Relaxed structures: ZrSnS4

Biaxial strain was applied to a sheet of ZrSnS4 in its plane. Positive strain is tensile. Only the atoms relaxed in the strained cells.

A sheet of ZrSnS4, -1% biaxial strain in its plane, relaxed in PBE (Quantum ESPRESSO):
6
Lattice="3.6458 0 0 0 6.4175 0 0 0 15.9518" pbc="T T F"
S 1.823 1.02 6.493
S 0 4.25 6.494
Zr 0 0 7.976
Sn 1.823 3.209 7.976
S 0 2.168 9.458
S 1.823 5.398 9.459

A sheet of ZrSnS4, -0.5% biaxial strain in its plane, relaxed in PBE (Quantum ESPRESSO):
6
Lattice="3.6642 0 0 0 6.4499 0 0 0 15.9518" pbc="T T F"
S 1.832 1.025 6.502
S 0 4.271 6.501
Zr 0 0 7.976
Sn 1.832 3.225 7.976
S 1.832 5.425 9.45
S 0 2.179 9.45

A sheet of ZrSnS4, +0.5% biaxial strain in its plane, relaxed in PBE (Quantum ESPRESSO):
6
Lattice="3.701 0 0 0 6.5148 0 0 0 15.9518" pbc="T T F"
S 1.851 1.036 6.521
S 0 4.315 6.517
Zr 0 0 7.976
Sn 1.851 3.257 7.976
S 0 2.2 9.435
S 1.851 5.478 9.431

A sheet of ZrSnS4, +1% biaxial strain in its plane, relaxed in PBE (Quantum ESPRESSO):
6
Lattice="3.7194 0 0 0 6.5472 0 0 0 15.9518" pbc="T T F"
S 1.86 1.042 6.53
S 0 4.337 6.525
Zr 0 0 7.976
Sn 1.86 3.274 7.976
S 0 2.21 9.427
S 1.86 5.505 9.421
